Computed properties of HfZrBi (Pnma)

The starting structure is a calculated one from the Alexandria database (agm002361007).

r2SCAN: meta-GGA DFT (our DFT code), gave the structure
HSE06: hybrid DFT (our DFT code), at the r2SCAN geometry
PBEsol: plane-wave DFT (our DFT code), relaxed for itself
HISS+SOC: hybrid DFT (our DFT code), at the r2SCAN geometry

Computing times, on virtual CPUs of a shared AMD EPYC server
Method | k-points | One run
r2SCAN (our DFT code) | 4×8×3 | 94 s on 1 CPU
r2SCAN (VASP) | 4×8×3 | not given
PBEsol (our DFT code) | 4×8×3 | 53 s on 1 CPU
TASK (VASP) | 4×8×3 | not given
r2SCAN+SOC (our DFT code) | 4×8×3 | 62 s on 4 CPUs
HSE06 (our DFT code) | 4×8×3 | 60 s on 8 CPUs
HISS+SOC (our DFT code) | 4×8×3 | 4.9 min on 16 CPUs
One run is the wall time to compute the 12-atom cell from scratch, at fixed geometry with those k-points, plus any analysis of its bands, orbitals and charges, which differs between methods.

HSE06 tends to make a metal's bands too wide and its moments too large, so a GGA is often nearer to measurement. HISS+SOC tends to make a metal's bands too wide and its moments too large, so a GGA is often nearer to measurement. HISS is a doubly range-separated hybrid on PBE, with exact exchange only at middle range. The density of states is a broadened average over interpolated bands, and can be 20% or more from the value at the Fermi level itself.

Property | Method and value
Formation energy (eV/atom) | r2SCAN gives −0.304, PBEsol gives −0.296
Volume per atom (Å³) | r2SCAN gives 23.50, PBEsol gives 22.83
Bulk modulus (GPa) | PBEsol gives 108
Density of states within 0.4 eV of E_F (states/eV per atom) | r2SCAN gives 0.70, HSE06 gives 0.56, PBEsol gives 0.78, HISS+SOC gives 0.54
Shear modulus (GPa) | PBEsol gives 41
Debye temperature from elasticity (K) | PBEsol gives 222
Highest phonon at Γ (cm⁻¹) | PBEsol gives 182

It has no band gap in r2SCAN, and the states at the Fermi level are mainly Hf d and Zr d. It has none in HSE06 or HISS+SOC either.

At 0 K, PBEsol finds no imaginary vibration at the zone centre.

data_HfZrBi
_symmetry_space_group_name_H-M 'Pnma'
_symmetry_Int_Tables_number 62
_cell_length_a 7.525
_cell_length_b 3.944
_cell_length_c 9.501
_cell_angle_alpha 90
_cell_angle_beta 90
_cell_angle_gamma 90
loop_
_atom_site_label
_atom_site_fract_x
_atom_site_fract_y
_atom_site_fract_z
Zr1 0.078 0.25 0.2997
Hf1 0.1223 0.25 0.9251
Bi1 0.2126 0.25 0.6155